Relaxed structures: P2S3

In P2S3, every P atom was replaced by As, Sb or Bi. Each began in the structure of P2S3, and the atoms and the lattice relaxed within its symmetry.

Sb2S3 (C2/m), relaxed in PBE+D3(BJ) (VASP):
{"group": "C2/m", "cell": {"a": 13.485, "b": 3.849, "c": 9.39, "beta": 97.92}, "sites": [["S", "4i", 0.0318, 0, 0.2962], ["S", "4i", 0.1266, 0.5, 0.9543], ["S", "4i", 0.2277, 0, 0.6531], ["Sb", "4i", 0.114, 0.5, 0.4608], ["Sb", "4i", 0.1911, 0, 0.1345]]}

Bi2S3 (C2/m), unstable to distortion according to a learned potential, relaxed in PBE+D3(BJ) (VASP):
{"group": "C2/m", "cell": {"a": 14.346, "b": 3.971, "c": 9.187, "beta": 95.84}, "sites": [["Bi", "4i", 0.1202, 0.5, 0.4998], ["Bi", "4i", 0.1775, 0, 0.1254], ["S", "4i", 0.0359, 0, 0.3245], ["S", "4i", 0.1323, 0.5, 0.9312], ["S", "4i", 0.2394, 0, 0.6612]]}

As2S3 (C2/m), held on the lattice of P2S3, relaxed in PBE+D3(BJ) (VASP):
{"group": "C2/m", "cell": {"a": 12.61, "b": 3.372, "c": 8.783, "beta": 92.56}, "sites": [["As", "4i", 0.1159, 0.5, 0.4564], ["As", "4i", 0.1952, 0, 0.1385], ["S", "4i", 0.0326, 0, 0.2982], ["S", "4i", 0.1248, 0.5, 0.9666], ["S", "4i", 0.2239, 0, 0.6601]]}
